Relaxed structures: Bi2FeAlO6

In Bi2FeAlO6, one Bi atom in 8 (site 1 of 2) was replaced by Cd or Sn. All runs used one cell of 40 atoms, in which the atoms and the lattice relaxed.

Cd substituting for Bi (site 1 of 2) in Bi2FeAlO6 (R3), 1 in 8, spin-polarized, not the ground state, relaxed in PBEsol (VASP):
{"group": "R3", "cell": {"a": 10.881, "c": 13.396}, "sites": [["Al", "3a", 0, 0, 0.7833], ["Al", "9b", 0.1685, 0.8307, 0.1151], ["Bi", "3a", 0, 0, 0.0125], ["Bi", "9b", 0.0006, 0.5028, 0.0108], ["Bi", "9b", 0.1671, 0.8303, 0.8426], ["Cd", "3a", 0, 0, 0.5109], ["Fe", "3a", 0, 0, 0.2854], ["Fe", "9b", 0.0038, 0.4995, 0.2778], ["O", "9b", 0.0505, 0.3815, 0.7132], ["O", "9b", 0.0526, 0.8825, 0.7151], ["O", "9b", 0.0544, 0.6741, 0.2085], ["O", "9b", 0.0579, 0.1783, 0.2084], ["O", "9b", 0.1174, 0.6703, 0.7144], ["O", "9b", 0.1327, 0.4535, 0.2092], ["O", "9b", 0.1576, 0.0477, 0.8777], ["O", "9b", 0.1693, 0.1189, 0.3711]]}

Sn substituting for Bi (site 1 of 2) in Bi2FeAlO6 (R3), 1 in 8, spin-polarized, not the ground state, relaxed in PBEsol (VASP):
{"group": "R3", "cell": {"a": 10.89, "c": 13.595}, "sites": [["Al", "3a", 0, 0, 0.785], ["Al", "9b", 0.166, 0.8284, 0.1152], ["Bi", "3a", 0, 0, 0.0088], ["Bi", "9b", 0.002, 0.5026, 0.5058], ["Bi", "9b", 0.1659, 0.8282, 0.3424], ["Fe", "3a", 0, 0, 0.2695], ["Fe", "9b", 0.0045, 0.5014, 0.2778], ["O", "9b", 0.0026, 0.2906, 0.0476], ["O", "9b", 0.0527, 0.6751, 0.2074], ["O", "9b", 0.0558, 0.886, 0.7171], ["O", "9b", 0.0594, 0.1882, 0.2096], ["O", "9b", 0.1165, 0.6695, 0.714], ["O", "9b", 0.1527, 0.477, 0.2067], ["O", "9b", 0.1566, 0.0465, 0.8783], ["O", "9b", 0.1607, 0.1197, 0.3785], ["Sn", "3a", 0, 0, 0.4866]]}
